Relaxed structures: WMoO6

In WMoO6, every Mo atom was replaced by Cr or Re. Each began in the structure of WMoO6, and the atoms and the lattice relaxed within its symmetry.

WMoO6 (P4/nmm), unstable to distortion according to a learned potential, relaxed in PBE (VASP):
{"group": "P4/nmm", "origin": 2, "cell": {"a": 5.329, "c": 8.149}, "sites": [["Mo", "2c", 0.25, 0.25, 0.0377], ["O", "2c", 0.25, 0.25, 0.2497], ["O", "2c", 0.25, 0.25, 0.7521], ["O", "4d", 0, 0, 0], ["O", "4e", 0, 0, 0.5], ["W", "2c", 0.25, 0.25, 0.5377]]}

WCrO6 (P4/nmm), unstable to distortion according to a learned potential, relaxed in PBE (VASP):
{"group": "P4/nmm", "origin": 2, "cell": {"a": 5.095, "c": 9.361}, "sites": [["Cr", "2c", 0.25, 0.25, 0.0387], ["O", "2c", 0.25, 0.25, 0.2075], ["O", "2c", 0.25, 0.25, 0.742], ["O", "4d", 0, 0, 0], ["O", "4e", 0, 0, 0.5], ["W", "2c", 0.25, 0.25, 0.5579]]}

WCrO6 (P4/nmm), held on the lattice of WMoO6, relaxed in PBE (VASP) (doubtful):
{"group": "P4/nmm", "origin": 2, "cell": {"a": 5.329, "c": 8.15}, "sites": [["Cr", "2c", 0.25, 0.25, 0.0325], ["O", "2c", 0.25, 0.25, 0.229], ["O", "2c", 0.25, 0.25, 0.754], ["O", "4d", 0, 0, 0], ["O", "4e", 0, 0, 0.5], ["W", "2c", 0.25, 0.25, 0.5421]]}
